Relaxed structures: BiMn2SbO6

One point defect at a time was put into BiMn2SbO6: Mn vacancy (site 1 of 2); Sb-on-Mn antisite (site 2 of 2); Cu interstitial. The perfect cell has 30 atoms. Its lattice was held, and the atoms relaxed.

BiMn2SbO6 (R3), spin-polarized, relaxed in PBEsol (VASP):
{"group": "R3", "cell": {"a": 5.519, "c": 13.716}, "sites": [["Bi", "3a", 0, 0, 0.9964], ["Mn", "3a", 0, 0, 0.2137], ["Mn", "3a", 0, 0, 0.7198], ["O", "9b", 0.115, 0.7663, 0.7885], ["O", "9b", 0.1168, 0.3567, 0.2839], ["Sb", "3a", 0, 0, 0.5069]]}

A neutral Mn vacancy (site 1 of 2) in BiMn2SbO6 (R3), 30-atom cell, spin-polarized, relaxed in PBEsol (VASP):
29
Lattice="-5.5191 0 0 2.7596 4.7797 0 0 0 -13.7164" pbc="T T T"
Bi -0.005 0.001 -13.362
Mn -2.764 1.595 -13.053
O 0.968 1.689 -12.085
O -1.782 3.096 -12.086
O 0.809 4.776 -12.084
Sb -0.003 3.186 -11.141
O -0.47 1.823 -9.673
O 1.411 3.46 -9.673
O -0.948 4.272 -9.671
Bi -2.762 1.591 -9.29
Mn -0.001 3.184 -8.399
O -2.359 0.029 -7.436
O -4.315 2.024 -7.435
O -1.608 2.721 -7.434
Sb -2.758 4.776 -6.856
Mn -2.759 1.591 -6.223
O -4.073 0.466 -5.268
O -1.13 1.016 -5.268
O -3.077 3.289 -5.27
Bi 0 3.183 -4.714
Mn -2.759 4.776 -3.891
O 0.366 1.687 -2.988
O -1.478 3.614 -2.993
O 1.115 4.248 -2.99
Sb -2.759 1.585 -2.262
Mn 0 3.182 -1.714
O -3.24 0.096 -0.801
O -1.23 1.914 -0.794
O -3.807 2.749 -0.795

A neutral Sb-on-Mn antisite (site 2 of 2) in BiMn2SbO6 (R3), 30-atom cell, spin-polarized, relaxed in PBEsol (VASP):
30
Lattice="-5.5191 0 0 2.7596 4.7797 0 0 0 -13.7164" pbc="T T T"
Bi 0 0 -13.651
Mn -2.76 1.593 -12.898
O -1.52 0.419 -11.959
O -4.396 1.107 -11.959
O -2.362 3.254 -11.959
Sb 0 3.186 -11.34
Mn 0 0 -10.698
O -0.414 1.724 -9.776
O 1.473 3.559 -9.776
O -1.059 4.276 -9.776
Bi -2.76 1.593 -9.259
Mn 0 3.186 -8.424
O -2.304 0.054 -7.479
O -4.321 1.968 -7.479
O -1.655 2.758 -7.479
Sb 0 0 -7.055
Mn -2.76 1.593 -6.225
O -4.061 0.329 -5.316
O -1.014 1.099 -5.316
O -3.204 3.353 -5.316
Bi 0 3.186 -4.779
Sb 0 0 -3.918
O 0.38 1.679 -2.988
O -1.496 3.611 -2.988
O 1.116 4.269 -2.988
Sb -2.76 1.593 -2.066
Mn 0 3.186 -1.529
O -3.181 0.145 -0.625
O -1.294 1.953 -0.625
O -3.804 2.682 -0.625

A neutral Cu interstitial in BiMn2SbO6 (R3), 30-atom cell, spin-polarized, relaxed in PBEsol (VASP):
31
Lattice="-5.5191 0 0 2.7596 4.7797 0 0 0 -13.7164" pbc="T T T"
Mn -2.762 1.623 -12.95
O -4.328 0.854 -12.131
O -1.51 0.464 -12.042
O -2.406 3.088 -11.686
Sb -0.293 3.35 -11.522
Mn -0.055 0.083 -10.767
O -0.28 1.859 -9.998
O -1.08 4.331 -9.84
O 1.534 3.815 -9.625
Bi -2.819 1.874 -9.522
Mn 0.013 3.215 -8.55
O -1.574 2.463 -7.758
O -4.23 2.088 -7.618
O -0.186 4.617 -7.184
Sb -5.024 0.11 -7.002
Mn -2.633 1.641 -6.363
O -2.632 3.37 -5.453
O -4.202 0.986 -5.248
O -1.304 0.743 -5.136
Bi 0.552 3.454 -4.98
Mn -5.292 0.014 -3.912
Cu -1.489 2.088 -3.841
O -1.001 3.866 -3.19
O 1.624 3.69 -2.999
O 0.401 1.353 -2.4
Sb -3.141 1.701 -2.131
Mn -0.031 3.248 -1.589
O -3.035 0.195 -0.704
O -3.876 2.689 -0.506
O -1.245 2.199 -0.374
Bi -0.128 0.25 -0.157
